Relaxed structures: Mg3RuPd2Sn3

Films of Mg3RuPd2Sn3 with (10-10) faces were cut to different thicknesses. Each has the bulk's composition, and bare surfaces. Indices refer to the conventional cell of the ordered crystal (P-62m). The in-plane lattice was held at the bulk's, and all atoms relaxed.

The (10-10) surface of Mg3RuPd2Sn3 (P-62m), 6.6 Å film, relaxed in r2SCAN:
9
Lattice="7.569 0 0 0 3.3659 0 0 0 18.0382" pbc="T T F"
Mg 5.419 0 6.515
Pd 7.536 1.683 7.014
Sn 2.71 1.683 7.057
Mg 0.842 0 9.019
Ru 3.679 0 9.019
Sn 5.777 1.683 9.019
Sn 2.71 1.683 10.981
Pd 7.536 1.683 11.024
Mg 5.419 0 11.524

The (10-10) surface of Mg3RuPd2Sn3 (P-62m), 6.6 Å film, relaxed in PBEsol:
9
Lattice="7.5411 0 0 0 3.3425 0 0 0 18.0382" pbc="T T F"
Mg 5.407 0 6.508
Pd 7.513 1.671 7.019
Sn 2.691 1.671 7.065
Mg 0.838 0 9.019
Ru 3.662 0 9.019
Sn 5.755 1.671 9.019
Sn 2.691 1.671 10.973
Pd 7.513 1.671 11.019
Mg 5.407 0 11.531

The (10-10) surface of Mg3RuPd2Sn3 (P-62m), 13.1 Å film, relaxed in r2SCAN:
18
Lattice="7.569 0 0 0 3.3659 0 0 0 24.5906" pbc="T T F"
Mg 5.471 0 6.476
Pd 0.046 1.683 6.994
Sn 2.834 1.683 7.049
Mg 0.869 0 8.983
Sn 5.829 1.683 8.996
Ru 3.728 0 9.093
Sn 2.646 1.683 10.87
Pd 7.486 1.683 11.18
Mg 5.152 0 11.554
Mg 1.367 0 13.036
Pd 3.702 1.683 13.411
Sn 6.43 1.683 13.72
Ru 7.512 0 15.498
Mg 4.653 0 15.608
Sn 2.045 1.683 15.595
Sn 6.619 1.683 17.541
Pd 3.83 1.683 17.596
Mg 1.686 0 18.115

The (10-10) surface of Mg3RuPd2Sn3 (P-62m), 13.1 Å film, relaxed in PBEsol:
18
Lattice="7.5411 0 0 0 3.3425 0 0 0 24.5906" pbc="T T F"
Mg 5.47 0 6.493
Pd 0.044 1.671 7.024
Sn 2.788 1.671 7.077
Mg 0.853 0 9.021
Sn 5.809 1.671 9.021
Ru 3.714 0 9.087
Sn 2.646 1.671 10.864
Pd 7.466 1.671 11.198
Mg 5.143 0 11.56
Mg 1.373 0 13.031
Pd 3.696 1.671 13.392
Sn 6.417 1.671 13.726
Ru 7.485 0 15.504
Mg 4.624 0 15.57
Sn 2.039 1.671 15.569
Sn 6.558 1.671 17.513
Pd 3.815 1.671 17.566
Mg 1.7 0 18.097

The (10-10) surface of Mg3RuPd2Sn3 (P-62m), 19.7 Å film, relaxed in r2SCAN:
27
Lattice="7.569 0 0 0 3.3659 0 0 0 31.1429" pbc="T T F"
Mg 5.487 0 6.495
Pd 0.071 1.683 6.999
Sn 2.862 1.683 7.039
Mg 0.891 0 8.984
Sn 5.853 1.683 9.008
Ru 3.748 0 9.09
Sn 2.67 1.683 10.87
Pd 7.52 1.683 11.194
Mg 5.191 0 11.554
Mg 1.393 0 13.047
Pd 3.734 1.683 13.401
Sn 6.463 1.683 13.736
Mg 4.61 0 15.571
Ru 7.523 0 15.571
Sn 2.07 1.683 15.571
Sn 6.463 1.683 17.407
Pd 3.734 1.683 17.742
Mg 1.393 0 18.096
Mg 5.191 0 19.589
Pd 7.52 1.683 19.949
Sn 2.67 1.683 20.273
Ru 3.748 0 22.053
Sn 5.853 1.683 22.135
Mg 0.891 0 22.159
Pd 0.071 1.683 24.144
Sn 2.862 1.683 24.104
Mg 5.487 0 24.647

The (10-10) surface of Mg3RuPd2Sn3 (P-62m), 19.7 Å film, relaxed in PBEsol:
27
Lattice="7.5411 0 0 0 3.3425 0 0 0 31.1429" pbc="T T F"
Mg 5.483 0 6.514
Pd 0.068 1.671 7.035
Sn 2.817 1.671 7.079
Mg 0.877 0 9.028
Sn 5.828 1.671 9.038
Ru 3.73 0 9.098
Sn 2.668 1.671 10.881
Pd 7.495 1.671 11.216
Mg 5.175 0 11.571
Mg 1.398 0 13.052
Pd 3.724 1.671 13.406
Sn 6.444 1.671 13.746
Mg 4.593 0 15.571
Ru 7.5 0 15.571
Sn 2.067 1.671 15.571
Sn 6.444 1.671 17.397
Pd 3.724 1.671 17.737
Mg 1.398 0 18.091
Mg 5.175 0 19.572
Pd 7.495 1.671 19.927
Sn 2.668 1.671 20.262
Ru 3.73 0 22.045
Mg 0.877 0 22.115
Sn 5.828 1.671 22.105
Pd 0.068 1.671 24.107
Sn 2.817 1.671 24.064
Mg 5.483 0 24.629
